Crystal record: Li3PSeS3 (Amm2)

Li3PSeS3 was modelled from Li3PS4 (I-42m) by replacing 25% of the S by Se in an ordered pattern, then rearranging the Se and S atoms into a pattern of space group Amm2.

Method
The geometry is from PBE (VASP, 520 eV cutoff) under symmetry constraints. Single-point runs followed with the hybrid HSE06 (VASP). Values from the machine-learned potential MACE-MPA-0+D3(BJ) follow a separate relaxation.

Computing times, on virtual CPUs of a shared server
Method | k-points | One run
PBE (VASP) | 4×4×3 | 4 min on 1 CPU
HSE06 (VASP) | 2×2×2 | 4.2 min on 1 CPU
MACE-MPA-0+D3(BJ) | n/a | under 1 s on 1 CPU
One run is the wall time to compute the 16-atom cell from scratch, at fixed geometry with those k-points, plus any analysis of its bands, orbitals and charges, which differs between methods.

The formation energy's elemental references include orthorhombic P and the S8 molecule.

Structure
{"space_group": "Amm2 (No. 38)", "abc_angstrom": [8.04, 8.021, 10.265], "angles": [90, 90, 90], "sites": [["Li", "2a", 0, 0, 0.4864], ["Li", "2b", 0.5, 0, 0.9874], ["Li", "8f", 0.2472, 0.2382, 0.2485], ["P", "2a", 0, 0, 0.9921], ["P", "2b", 0.5, 0, 0.4897], ["Se", "4c", 0.2761, 0, 0.6176], ["S", "4c", 0.2114, 0, 0.1065], ["S", "4d", 0, 0.2894, 0.3759], ["S", "4e", 0.5, 0.2103, 0.3737]]}

Properties
Property | Method and value
Band gap (eV) | PBE gives 2.40, HSE06 gives 3.47
Formation energy (eV/atom) | PBE gives −0.893, MACE-MPA-0+D3(BJ) gives −0.966
Volume per atom (Å³) | PBE gives 20.69, MACE-MPA-0+D3(BJ) gives 19.25
Bulk modulus (GPa) | MACE-MPA-0+D3(BJ) gives 35

In PBE the gap is direct in this ordered cell; the valence edge is mainly Se p and S p; the conduction edge is mainly Se p and P s.

Stability
At 0 K, MACE-MPA-0+D3(BJ) finds no imaginary vibration in a supercell of 64 atoms. In PBE another ordering, of space group Cm, lies 2 meV/atom lower.